Crystal record: Sr4CoSbO8 (C2/m)

This crystal was derived from Sr4RhTaO8 (C2/m; itself made from Sr2IrO4 by substitution) by replacing Ta by Sb, then replacing Rh by Co.

How was it computed?
Structure relaxed by PBEsol in a DFT program. Relaxed separately: the machine-learned potential SevenNet-0.

Computing times, on virtual CPUs of a shared Intel Xeon (Granite Rapids) server
Method | k-points | One run
PBEsol | 8×8×4 | 98 s on 4 CPUs
SevenNet-0 | n/a | under 1 s on 1 CPU
One run is the wall time to compute the 14-atom cell from scratch, at fixed geometry with those k-points, plus any analysis of its bands, orbitals and charges, which differs between methods.

The density of states is a broadened average over interpolated bands, and can be 20% or more from the value at the Fermi level itself. PBEsol often misses the gap of magnetic compounds like this one. The spins were started parallel, and another order may lie lower.

Where are the atoms?
Monoclinic, C2/m (No. 12), with a = 12.956 Å, b = 3.916 Å, c = 7.806 Å, β = 107.5°
O 2b (0, 1/2, 0), 4i (0.0066, 0, 0.251), 4i (0.1591, 0, 0.588), 4i (0.1593, 0, 0.074), 2d (0, 1/2, 1/2)
Sr 4i (0.6448, 0, 0.297), 4i (0.3574, 0, 0.157)
Co 2a (0, 0, 0)
Sb 2c (0, 0, 1/2)

What does the calculation predict?
Property | PBEsol | SevenNet-0
Formation energy (eV/atom) | −2.291 | n/a
Spin moment per atom (μB) | 0.05 | n/a
Volume per atom (Å³) | 13.49 | 14.46
Bulk modulus (GPa) | n/a | 85
Density of states within 0.4 eV of E_F (states/eV per atom) | 0.20 | n/a

It has no band gap in PBEsol, and the states at the Fermi level are mainly Co d. r2SCAN in a DFT program has no result, as it didn't converge within the allowed steps. The hybrid HSEsol in a DFT program has no result, as its electronic state failed the program's own checks.

What is known of its stability?
At 0 K, SevenNet-0 finds it unstable, with imaginary vibration in a supercell of 56 atoms (down to 83i cm⁻¹).